Relaxed structures: C16H14IN3S2

Hydrostatic pressure was applied to C16H14IN3S2. The atoms and the lattice relaxed at each pressure.

C16H14IN3S2 (P1), relaxed in r2SCAN+D3(BJ)-ATM:
36
Lattice="4.0348 -0.003 -0.0564 -0.2821 7.7771 -0.1967 -0.2185 -1.7428 13.0181" pbc="T T T"
H 2.307 3.836 -0.117
C 1.678 1.798 0.193
C 2.146 3.04 0.598
H 0.817 7.61 0.576
C 1.483 0.781 1.117
H 1.082 5.828 1.723
C 2.403 3.256 1.942
H 3.511 6.493 2.097
H 2.76 4.21 2.297
C 1.741 0.978 2.477
C 0.447 6.181 2.535
C 2.194 2.25 2.876
H 0.33 5.378 3.262
S 1.501 -0.282 3.676
N 2.384 2.575 4.243
N 1.856 3.725 4.749
H 3.529 0.962 4.994
C 3.01 1.876 5.214
N 2.138 3.749 6.01
C 2.846 2.628 6.363
S 0.298 -0.029 7.173
H 1.045 5.701 7.309
C 3.239 2.407 7.751
C 0.779 6.496 8.006
C -0.14 1.247 8.288
H 2.391 4.282 8.297
H 1.965 -0.903 8.678
C 2.906 3.411 8.67
H 0.088 6.107 8.754
C 0.147 1.147 9.654
H 0.651 0.269 10.03
C 3.207 3.282 10.012
C -0.186 2.151 10.549
I 2.64 4.811 11.342
H 0.054 2.042 11.597
H 1.235 -0.138 12.169

C16H14IN3S2 (P1), at 3 GPa, relaxed in r2SCAN+D3(BJ):
36
Lattice="3.7176 -0.0866 0.1103 -0.4393 7.472 -0.1417 0.3801 -1.5806 12.435" pbc="T T T"
C 1.156 1.685 0.222
C 1.689 2.921 0.539
H 0.266 7.202 0.755
C 1.151 0.673 1.164
H 1.021 5.502 1.651
C 2.188 3.133 1.807
H 2.602 4.084 2.081
H 3.151 5.916 2.411
C 1.65 0.865 2.454
C 0.454 5.733 2.55
C 2.143 2.141 2.771
H 0.467 4.883 3.224
S 1.638 -0.424 3.63
N 2.513 2.509 4.083
N 2.155 3.744 4.546
H 3.461 0.799 4.901
C 3.083 1.789 5.07
N 2.491 3.797 5.79
C 3.056 2.611 6.178
S 0.77 0.039 6.856
H 1.295 5.453 7.091
C 3.403 2.381 7.569
C 1.005 6.25 7.775
C 0.295 1.294 7.958
H 2.525 4.243 8.082
H 2.321 -0.86 8.449
C 3.03 3.376 8.472
H 0.269 5.878 8.484
C 0.507 1.176 9.332
H 0.984 0.29 9.721
C 3.266 3.239 9.823
C 0.152 2.182 10.21
I 2.618 4.753 11.112
H 0.334 2.065 11.265
H 1.104 -0.093 11.687
H 2.088 2.146 12.257

C16H14IN3S2 (P1), at 3 GPa, relaxed in rVV10:
36
Lattice="3.7312 -0.0907 0.1213 -0.4492 7.5012 -0.1377 0.4189 -1.5774 12.4769" pbc="T T T"
C 1.137 1.686 0.223
C 1.678 2.931 0.53
H 0.238 7.224 0.777
C 1.143 0.672 1.175
H 1.019 5.512 1.68
C 2.199 3.149 1.797
H 2.621 4.108 2.059
C 1.665 0.87 2.465
H 3.159 5.926 2.482
C 0.46 5.744 2.593
C 2.166 2.156 2.773
H 0.487 4.892 3.277
S 1.671 -0.423 3.663
N 2.545 2.533 4.092
N 2.168 3.778 4.567
H 3.516 0.821 4.918
C 3.124 1.813 5.088
N 2.511 3.828 5.823
C 3.093 2.636 6.206
S 0.806 0.037 6.867
H 1.322 5.461 7.113
C 3.442 2.398 7.603
C 1.036 6.265 7.805
C 0.325 1.307 7.982
H 2.553 4.267 8.126
H 2.37 -0.874 8.477
C 3.062 3.395 8.516
H 0.292 5.9 8.521
C 0.538 1.185 9.365
H 1.02 0.294 9.758
C 3.297 3.253 9.872
C 0.173 2.194 10.25
I 2.635 4.784 11.177
H 0.351 2.073 11.312
H 1.103 -0.09 11.73
H 2.102 2.165 12.285

C16H14IN3S2 (P1), at 3 GPa, relaxed in r2SCAN+D3(BJ)-ATM:
36
Lattice="3.7262 -0.0862 0.1092 -0.4392 7.487 -0.1429 0.3767 -1.5857 12.449" pbc="T T T"
C 1.159 1.689 0.224
C 1.694 2.925 0.541
H 0.268 7.221 0.754
C 1.153 0.676 1.165
H 1.025 5.516 1.655
C 2.192 3.136 1.809
H 2.608 4.086 2.085
H 3.162 5.931 2.416
C 1.655 0.866 2.456
C 0.459 5.748 2.554
C 2.148 2.143 2.773
H 0.474 4.899 3.23
S 1.643 -0.423 3.633
N 2.518 2.511 4.087
N 2.157 3.744 4.551
H 3.468 0.801 4.904
C 3.089 1.79 5.073
N 2.493 3.797 5.794
C 3.061 2.612 6.181
S 0.767 0.036 6.864
H 1.293 5.468 7.099
C 3.407 2.383 7.574
C 1.004 6.264 7.784
C 0.291 1.296 7.965
H 2.526 4.244 8.088
H 2.321 -0.86 8.458
C 3.032 3.378 8.478
H 0.267 5.895 8.493
C 0.507 1.18 9.34
H 0.988 0.296 9.729
C 3.269 3.242 9.827
C 0.148 2.186 10.218
I 2.622 4.756 11.118
H 0.33 2.069 11.272
H 1.104 -0.092 11.702
H 2.092 2.145 12.273

C16H14IN3S2 (P1), at 4.5 GPa, relaxed in r2SCAN+D3(BJ):
36
Lattice="3.6387 -0.1033 0.143 -0.4685 7.3997 -0.1254 0.4936 -1.5371 12.3039" pbc="T T T"
C 1.048 1.667 0.234
C 1.593 2.901 0.532
H 0.147 7.117 0.802
C 1.076 0.657 1.177
H 1.021 5.462 1.62
C 2.139 3.112 1.779
H 2.57 4.059 2.033
C 1.625 0.849 2.447
C 0.473 5.645 2.542
H 3.078 5.794 2.475
C 2.123 2.126 2.747
H 0.529 4.78 3.191
S 1.667 -0.444 3.616
N 2.523 2.502 4.047
N 2.176 3.74 4.508
H 3.456 0.784 4.87
C 3.09 1.78 5.033
N 2.521 3.795 5.749
C 3.076 2.605 6.136
S 0.853 0.042 6.785
H 1.315 5.38 7.052
C 3.413 2.372 7.526
C 1.037 6.184 7.732
C 0.375 1.299 7.883
H 2.521 4.224 8.034
H 2.383 -0.862 8.392
C 3.027 3.362 8.427
H 0.292 5.836 8.442
C 0.577 1.177 9.258
H 1.056 0.293 9.648
C 3.255 3.223 9.775
C 0.215 2.183 10.132
I 2.591 4.737 11.053
H 0.388 2.066 11.186
H 1.068 -0.065 11.587
H 2.079 2.172 12.124

C16H14IN3S2 (P1), at 4.5 GPa, relaxed in r2SCAN+D3(BJ)-ATM:
36
Lattice="3.6474 -0.1026 0.1419 -0.4676 7.4177 -0.1273 0.49 -1.544 12.3161" pbc="T T T"
C 1.054 1.672 0.237
C 1.598 2.906 0.536
H 0.155 7.139 0.798
C 1.082 0.661 1.177
H 1.023 5.479 1.62
C 2.142 3.116 1.784
H 2.572 4.062 2.04
C 1.63 0.85 2.448
C 0.477 5.662 2.541
H 3.09 5.81 2.476
C 2.127 2.127 2.751
H 0.536 4.796 3.191
S 1.67 -0.444 3.615
N 2.527 2.501 4.051
N 2.182 3.74 4.512
H 3.457 0.784 4.876
C 3.094 1.78 5.038
N 2.527 3.796 5.752
C 3.081 2.607 6.14
S 0.849 0.044 6.792
H 1.316 5.402 7.057
C 3.418 2.375 7.53
C 1.036 6.205 7.737
C 0.372 1.302 7.89
H 2.527 4.228 8.037
H 2.381 -0.859 8.398
C 3.033 3.365 8.43
H 0.291 5.853 8.445
C 0.575 1.181 9.265
H 1.055 0.298 9.656
C 3.26 3.227 9.779
C 0.211 2.186 10.139
I 2.599 4.742 11.057
H 0.383 2.069 11.193
H 1.071 -0.066 11.602
H 2.081 2.171 12.141

C16H14IN3S2 (P1), at 6 GPa, relaxed in r2SCAN+D3(BJ):
36
Lattice="3.5785 -0.1155 0.1638 -0.4897 7.3315 -0.1113 0.566 -1.4994 12.2041" pbc="T T T"
C 0.977 1.647 0.241
C 1.527 2.88 0.526
H 0.065 7.036 0.838
C 1.026 0.642 1.185
H 1.012 5.423 1.597
C 2.1 3.093 1.758
H 2.541 4.037 1.994
C 1.601 0.836 2.442
C 0.481 5.568 2.534
H 3.018 5.69 2.517
C 2.101 2.113 2.729
H 0.568 4.691 3.161
S 1.679 -0.457 3.605
N 2.519 2.493 4.02
N 2.18 3.733 4.479
H 3.442 0.771 4.846
C 3.085 1.77 5.005
N 2.531 3.79 5.717
C 3.08 2.599 6.104
S 0.906 0.05 6.73
H 1.336 5.321 7.019
C 3.41 2.362 7.492
C 1.055 6.126 7.696
C 0.427 1.3 7.829
H 2.506 4.207 7.997
H 2.417 -0.853 8.349
C 3.015 3.348 8.39
H 0.304 5.783 8.4
C 0.619 1.175 9.204
H 1.098 0.291 9.595
C 3.235 3.209 9.738
C 0.253 2.181 10.074
I 2.563 4.722 11.004
H 0.42 2.065 11.127
H 1.044 -0.047 11.509
H 2.069 2.19 12.022

C16H14IN3S2 (P1), at 6 GPa, relaxed in rVV10:
36
Lattice="3.5924 -0.1137 0.1687 -0.4869 7.3717 -0.1128 0.5815 -1.508 12.2602" pbc="T T T"
C 0.979 1.651 0.236
C 1.534 2.891 0.519
H 0.061 7.073 0.844
C 1.028 0.643 1.19
H 1.021 5.448 1.612
C 2.114 3.11 1.755
H 2.562 4.061 1.981
C 1.606 0.843 2.453
H 3.029 5.714 2.542
C 0.485 5.594 2.555
C 2.112 2.128 2.738
H 0.58 4.717 3.192
S 1.683 -0.455 3.634
N 2.532 2.514 4.037
N 2.189 3.772 4.503
H 3.461 0.784 4.877
C 3.102 1.79 5.033
N 2.549 3.827 5.753
C 3.102 2.625 6.138
S 0.925 0.047 6.751
H 1.366 5.341 7.049
C 3.437 2.381 7.53
C 1.08 6.152 7.73
C 0.443 1.309 7.861
H 2.531 4.236 8.041
H 2.442 -0.862 8.392
C 3.042 3.37 8.436
H 0.32 5.812 8.437
C 0.638 1.181 9.244
H 1.118 0.291 9.64
C 3.264 3.229 9.791
C 0.271 2.192 10.122
I 2.583 4.758 11.072
H 0.438 2.07 11.181
H 1.055 -0.056 11.555
H 2.087 2.197 12.066

C16H14IN3S2 (P1), at 6 GPa, relaxed in r2SCAN+D3(BJ)-ATM:
36
Lattice="3.5863 -0.1139 0.1624 -0.487 7.3472 -0.1135 0.5613 -1.5061 12.2174" pbc="T T T"
C 0.983 1.652 0.244
C 1.533 2.885 0.53
H 0.076 7.055 0.834
C 1.032 0.645 1.185
H 1.016 5.438 1.596
C 2.104 3.096 1.763
H 2.544 4.041 2.002
C 1.607 0.837 2.444
C 0.485 5.584 2.533
H 3.031 5.706 2.514
C 2.106 2.114 2.734
H 0.573 4.707 3.159
S 1.681 -0.456 3.605
N 2.523 2.494 4.024
N 2.185 3.734 4.483
H 3.441 0.771 4.852
C 3.087 1.77 5.01
N 2.538 3.792 5.721
C 3.085 2.601 6.109
S 0.902 0.05 6.738
H 1.338 5.338 7.024
C 3.414 2.365 7.497
C 1.055 6.142 7.701
C 0.423 1.302 7.836
H 2.51 4.21 8.001
H 2.414 -0.852 8.356
C 3.02 3.352 8.395
H 0.304 5.797 8.405
C 0.616 1.178 9.211
H 1.095 0.295 9.602
C 3.24 3.213 9.743
C 0.249 2.183 10.081
I 2.572 4.726 11.01
H 0.416 2.066 11.135
H 1.046 -0.047 11.524
H 2.069 2.189 12.04
